Relaxed structures: ZrNi4Ga

In ZrNi4Ga, every Zr atom was replaced by Ti or Ta. Each began in the structure of ZrNi4Ga, and the atoms and the lattice relaxed within its symmetry.

ZrNi4Ga (F-43m), relaxed in BEEF-vdW (VASP):
{"group": "F-43m", "cell": {"a": 6.828}, "sites": [["Ga", "4c", 0.25, 0.25, 0.25], ["Ni", "16e", 0.1246, 0.1246, 0.6246], ["Zr", "4a", 0, 0, 0]]}

TiNi4Ga (F-43m), unstable to distortion according to a learned potential, relaxed in PBEsol (our DFT code):
{"group": "F-43m", "cell": {"a": 6.574}, "sites": [["Ga", "4c", 0.25, 0.25, 0.25], ["Ni", "16e", 0.1249, 0.1249, 0.6249], ["Ti", "4a", 0, 0, 0]]}

TiNi4Ga (F-43m), unstable to distortion according to a learned potential, relaxed in BEEF-vdW (VASP):
{"group": "F-43m", "cell": {"a": 6.691}, "sites": [["Ga", "4c", 0.25, 0.25, 0.25], ["Ni", "16e", 0.125, 0.125, 0.625], ["Ti", "4a", 0, 0, 0]]}

TaNi4Ga (F-43m), unstable to distortion according to a learned potential, relaxed in PBEsol (our DFT code):
{"group": "F-43m", "cell": {"a": 6.606}, "sites": [["Ga", "4c", 0.25, 0.25, 0.25], ["Ni", "16e", 0.1251, 0.1251, 0.6251], ["Ta", "4a", 0, 0, 0]]}

TaNi4Ga (F-43m), unstable to distortion according to a learned potential, relaxed in BEEF-vdW (VASP):
{"group": "F-43m", "cell": {"a": 6.718}, "sites": [["Ga", "4c", 0.25, 0.25, 0.25], ["Ni", "16e", 0.1252, 0.1252, 0.6252], ["Ta", "4a", 0, 0, 0]]}

TiNi4Ga (F-43m), held on the lattice of ZrNi4Ga, relaxed in r2SCAN (our DFT code):
{"group": "F-43m", "cell": {"a": 6.731}, "sites": [["Ga", "4c", 0.25, 0.25, 0.25], ["Ni", "16e", 0.125, 0.125, 0.625], ["Ti", "4a", 0, 0, 0]]}

TiNi4Ga (F-43m), held on the lattice of ZrNi4Ga, relaxed in PBEsol (our DFT code):
{"group": "F-43m", "cell": {"a": 6.705}, "sites": [["Ga", "4c", 0.25, 0.25, 0.25], ["Ni", "16e", 0.125, 0.125, 0.625], ["Ti", "4a", 0, 0, 0]]}

TiNi4Ga (F-43m), held on the lattice of ZrNi4Ga, relaxed in BEEF-vdW (VASP):
{"group": "F-43m", "cell": {"a": 6.828}, "sites": [["Ga", "4c", 0.25, 0.25, 0.25], ["Ni", "16e", 0.1251, 0.1251, 0.6251], ["Ti", "4a", 0, 0, 0]]}
